Mg5Se2Te3 (R3m)

Mg5Se2Te3 was derived from Cd5Se2Te3 (R3m; itself made from CdTe by substitution) by replacing Cd by Mg.

Quantum ESPRESSO relaxed the cell in PBE, with GBRV 1.5 ultrasoft PBE pseudopotentials, cutoffs of 45 Ry for the orbitals and 360 Ry for the density, and Gaussian smearing of 0.02 eV. That geometry also served for mBJ (VASP). A copy was also relaxed with the machine-learned potential PET-MAD-S 1.6.

Computing times, on virtual CPUs of a shared server
Method | k-points | One run
PBE (Quantum ESPRESSO) | 6×6×6 | 3.5 min on 8 CPUs
mBJ (VASP) | 6×6×6 | not given
PET-MAD-S 1.6 | n/a | under 1 s on 1 CPU
One run is the wall time to compute the 10-atom cell from scratch, at fixed geometry with those k-points, plus any analysis of its bands, orbitals and charges, which differs between methods.

Spin-orbit coupling is left out of the properties listed below, though the crystal holds Te.

Trigonal, R3m (No. 160, hexagonal axes), with a = 4.453 Å, c = 54.670 Å
Se 3a (0, 0, 0.0533), 3a (0, 0, 0.4476)
Mg 3a (0, 0, 0.0058), 3a (0, 0, 0.4001), 3a (0, 0, 0.7943), 3a (0, 0, 0.1981), 3a (0, 0, 0.6019)
Te 3a (0, 0, 0.8458), 3a (0, 0, 0.2496), 3a (0, 0, 0.6534)

At 0 K, PET-MAD-S 1.6 finds no imaginary vibration in a supercell of 40 atoms.

Property | PBE | mBJ | PET-MAD-S 1.6
Band gap (eV) | 1.75 | 2.84 | n/a
Formation energy (eV/atom) | −1.005 | n/a | −1.216
Volume per atom (Å³) | 31.30 | n/a | 30.62
Bulk modulus (GPa) | n/a | n/a | 39

In PBE the gap is direct; the valence edge is mainly Te p.